Relaxed structures: RbFeBr4

In RbFeBr4, every Rb atom was replaced by Na, K or Cs. Each began in the structure of RbFeBr4, and the atoms and the lattice relaxed within its symmetry.

RbFeBr4 (P4/mmm), spin-polarized, unstable to distortion according to a learned potential, relaxed in r2SCAN:
{"group": "P4/mmm", "cell": {"a": 5.07, "c": 8.309}, "sites": [["Br", "2e", 0, 0.5, 0.5], ["Br", "2h", 0.5, 0.5, 0.1999], ["Fe", "1d", 0.5, 0.5, 0.5], ["Rb", "1a", 0, 0, 0]]}

NaFeBr4 (P4/mmm), spin-polarized, unstable to distortion according to a learned potential, relaxed in PBEsol:
{"group": "P4/mmm", "cell": {"a": 4.929, "c": 8.209}, "sites": [["Br", "2e", 0, 0.5, 0.5], ["Br", "2h", 0.5, 0.5, 0.1954], ["Fe", "1d", 0.5, 0.5, 0.5], ["Na", "1a", 0, 0, 0]]}

KFeBr4 (P4/mmm), spin-polarized, unstable to distortion according to a learned potential, relaxed in PBEsol:
{"group": "P4/mmm", "cell": {"a": 4.971, "c": 8.193}, "sites": [["Br", "2e", 0, 0.5, 0.5], ["Br", "2h", 0.5, 0.5, 0.1968], ["Fe", "1d", 0.5, 0.5, 0.5], ["K", "1a", 0, 0, 0]]}

CsFeBr4 (P4/mmm), spin-polarized, unstable to distortion according to a learned potential, relaxed in PBEsol:
{"group": "P4/mmm", "cell": {"a": 5.031, "c": 8.169}, "sites": [["Br", "2e", 0, 0.5, 0.5], ["Br", "2h", 0.5, 0.5, 0.1988], ["Cs", "1a", 0, 0, 0], ["Fe", "1d", 0.5, 0.5, 0.5]]}

CsFeBr4 (P4/mmm), held on the lattice of RbFeBr4, spin-polarized, relaxed in r2SCAN:
{"group": "P4/mmm", "cell": {"a": 5.07, "c": 8.309}, "sites": [["Br", "2e", 0, 0.5, 0.5], ["Br", "2h", 0.5, 0.5, 0.2008], ["Cs", "1a", 0, 0, 0], ["Fe", "1d", 0.5, 0.5, 0.5]]}

CsFeBr4 (P4/mmm), held on the lattice of RbFeBr4, spin-polarized, relaxed in PBEsol:
{"group": "P4/mmm", "cell": {"a": 4.994, "c": 8.185}, "sites": [["Br", "2e", 0, 0.5, 0.5], ["Br", "2h", 0.5, 0.5, 0.1983], ["Cs", "1a", 0, 0, 0], ["Fe", "1d", 0.5, 0.5, 0.5]]}
